Crystal record: Ru3NiRh2 (P3m1)

Ru3NiRh2 was derived from Ru3IrRh2 (P3m1; itself made from Ru by substitution) by replacing Ir by Ni.

Method
GPAW relaxed the cell in LDA, with GPAW's LDA PAW data sets, plane waves to 650 eV, Gaussian smearing of 0.1 eV. A copy was also relaxed with the machine-learned potential MACE-MPA-0.

Computing times, on virtual CPUs of a shared server
Method | k-points | One run
LDA (GPAW) | 15×15×3 | 2.2 min on 4 CPUs
r2SCAN (VASP) | 15×15×3 | not given
MACE-MPA-0 | n/a | under 1 s on 1 CPU
One run is the wall time to compute the 6-atom cell from scratch, at fixed geometry with those k-points, plus any analysis of its bands, orbitals and charges, which differs between methods.

The density of states is a broadened average over interpolated bands, and can be 20% or more from the value at the Fermi level itself. The properties listed below are for a state with no moment on Ni.

Properties
Formation energy (eV/atom): LDA gives 0.045, MACE-MPA-0 gives 0.044
Volume per atom (Å³): LDA gives 12.71, MACE-MPA-0 gives 13.52
Bulk modulus (GPa): MACE-MPA-0 gives 291
Density of states at E_F (states/eV per atom): LDA gives 1.10

It has no band gap in LDA, and the states at the Fermi level are mainly Ru d, Rh d and Ni d.

Stability
At 0 K, MACE-MPA-0 finds no imaginary vibration at the zone centre. In LDA it is unstable against its elements.

Structure
The crystal is trigonal (P3m1). Its primitive cell in extended XYZ format, in Å:
6
Lattice="2.6563 0 0 -1.3281 2.3004 0 0 0 12.4803" pbc="T T T"
Ru 0 0 3.178
Ru 1.328 0.767 9.293
Ru 0 0 11.347
Rh 1.328 0.767 1.03
Rh 1.328 0.767 5.278
Ni 0 0 7.315